Relaxed structures: SnSSe

The crystal structure of SnSSe was changed from Cc to I212121 or P3m1. The composition was held, and the atoms and the lattice relaxed within each structure's symmetry.

SnSSe (Cc), relaxed in PBE+D3(BJ) (VASP):
{"group": "Cc", "cell": {"a": 7.915, "b": 7.941, "c": 6.591, "beta": 125.37}, "sites": [["S", "4a", 0.3897, 0.1314, 0.0016], ["Se", "4a", 0.3577, 0.3964, 0.4988], ["Sn", "4a", 0.2526, 0.1227, 0.2496]]}

SnSSe (I212121), relaxed in PBE+D3(BJ) (VASP):
{"group": "I2_12_12_1", "cell": {"a": 5.598, "b": 5.673, "c": 10.677}, "sites": [["S", "4b", 0.25, 0.0145, 0], ["Se", "4a", 0.2088, 0.5, 0.75], ["Sn", "4c", 0, 0.25, 0.3777]]}
